Cubic Co13Sn3 from first principles

This crystal was modelled from Fe13Ge3 (Pm-3m) by replacing Ge by Sn, then replacing Fe by Co.

The geometry is from PBEsol (VASP, 500 eV cutoff) under symmetry constraints. Single-point runs followed with OFR2 (VASP). Values from the machine-learned potential PET-OMat-S and r2SCAN (VASP) follow a separate relaxation.

Computing times, on virtual CPUs of a shared Intel Xeon server
Method | k-points | One run
PBEsol (VASP) | 5×5×5 | not given
OFR2 (VASP) | 5×5×5 | not given
r2SCAN (VASP) | 5×5×5 | not given
PET-OMat-S | n/a | under 1 s on 1 CPU
PBEsol+DMFT (w2dynamics) | 6×6×6 | 13 min on 16 CPUs
One run is the wall time to compute the 16-atom cell from scratch, at fixed geometry with those k-points, plus any analysis of its bands, orbitals and charges, which differs between methods. DMFT's k-points and times are for primitive cells, which can have fewer atoms, and one run covers its bands and all the iterations of its loop.

A machine-learned potential finds that this structure, once disturbed, distorts and gains at least 49 meV per atom. OFR2 is an orbital-free form of r2SCAN, made for metals, which takes the density's Laplacian in place of the kinetic energy density. The density of states is a broadened average over interpolated bands, and can be 20% or more from the value at the Fermi level itself. The spins were started parallel, and another order may lie lower.

The crystal is cubic, Pm-3m (No. 221), with a = 5.779 Å. Its sites are Co 1a (0, 0, 0), 1b (1/2, 1/2, 1/2), 3c (0, 1/2, 1/2), 8g (0.263, 0.263, 0.263); Sn 3d (0, 0, 1/2).

Method | Formation energy (eV/atom) | Spin moment per atom (μB) | Volume per atom (Å³) | Density of states within 0.4 eV of E_F (states/eV per atom)
PBEsol | 0.115 | 1.14 | 12.06 | 1.53
PET-OMat-S | 0.126 | n/a | 12.66 | n/a
OFR2 | n/a | 1.25 | n/a | 1.22
r2SCAN | 0.082 | 1.36 | 12.58 | 0.73

It has no band gap in PBEsol, and the states at the Fermi level are mainly Co d. Dynamical mean-field theory (PBEsol+DMFT in w2dynamics; U = 7.3 eV and J = 0.88 eV on Co d) describes the paramagnet at 600 K. Such results depend on U and J. The paramagnet is a metal whose quasiparticles are damped, so its mass enhancement is rough. It has a mass enhancement of 5.4 and unscreened d moments of up to 1.7 μB.

At 0 K, PET-OMat-S finds it unstable, with imaginary vibration at the zone centre (down to 91i cm⁻¹). In PBEsol it is unstable against its elements.